Relaxed structures: Ba2ZrTiO6

In Ba2ZrTiO6, one Ti atom in 4 was replaced by V, Ga or In. All runs used one cell of 40 atoms, in which the atoms and the lattice relaxed.

Ba2ZrTiO6 (Fm-3m), relaxed in HISS:
{"group": "Fm-3m", "cell": {"a": 8.135}, "sites": [["Ba", "8c", 0.25, 0.25, 0.25], ["O", "24e", 0, 0, 0.2424], ["Ti", "4a", 0, 0, 0], ["Zr", "4b", 0, 0, 0.5]]}

V substituting for Ti in Ba2ZrTiO6 (Fm-3m), 1 in 4, spin-polarized, relaxed in r2SCAN+D3(BJ)-ATM:
{"group": "Pm-3m", "cell": {"a": 8.159}, "sites": [["Ba", "8g", 0.2505, 0.2505, 0.2505], ["O", "6e", 0, 0, 0.2575], ["O", "6f", 0.2597, 0.5, 0.5], ["O", "12h", 0, 0.2429, 0.5], ["Ti", "3d", 0, 0, 0.5], ["V", "1b", 0.5, 0.5, 0.5], ["Zr", "1a", 0, 0, 0], ["Zr", "3c", 0, 0.5, 0.5]]}

Ga substituting for Ti in Ba2ZrTiO6 (Fm-3m), 1 in 4, spin-polarized, relaxed in r2SCAN:
{"group": "Pm-3m", "cell": {"a": 8.196}, "sites": [["Ba", "8g", 0.252, 0.252, 0.252], ["Ga", "1b", 0.5, 0.5, 0.5], ["O", "6e", 0, 0, 0.2574], ["O", "6f", 0.2533, 0.5, 0.5], ["O", "12h", 0, 0.2417, 0.5], ["Ti", "3d", 0, 0, 0.5], ["Zr", "1a", 0, 0, 0], ["Zr", "3c", 0, 0.5, 0.5]]}

Ga substituting for Ti in Ba2ZrTiO6 (Fm-3m), 1 in 4, spin-polarized, relaxed in PBEsol:
{"group": "Pm-3m", "cell": {"a": 8.149}, "sites": [["Ba", "8g", 0.252, 0.252, 0.252], ["Ga", "1b", 0.5, 0.5, 0.5], ["O", "6e", 0, 0, 0.2573], ["O", "6f", 0.2531, 0.5, 0.5], ["O", "12h", 0, 0.2418, 0.5], ["Ti", "3d", 0, 0, 0.5], ["Zr", "1a", 0, 0, 0], ["Zr", "3c", 0, 0.5, 0.5]]}

Ga substituting for Ti in Ba2ZrTiO6 (Fm-3m), 1 in 4, spin-polarized, relaxed in r2SCAN+D3(BJ)-ATM:
{"group": "Pm-3m", "cell": {"a": 8.178}, "sites": [["Ba", "8g", 0.252, 0.252, 0.252], ["Ga", "1b", 0.5, 0.5, 0.5], ["O", "6e", 0, 0, 0.2574], ["O", "6f", 0.2535, 0.5, 0.5], ["O", "12h", 0, 0.2417, 0.5], ["Ti", "3d", 0, 0, 0.5], ["Zr", "1a", 0, 0, 0], ["Zr", "3c", 0, 0.5, 0.5]]}
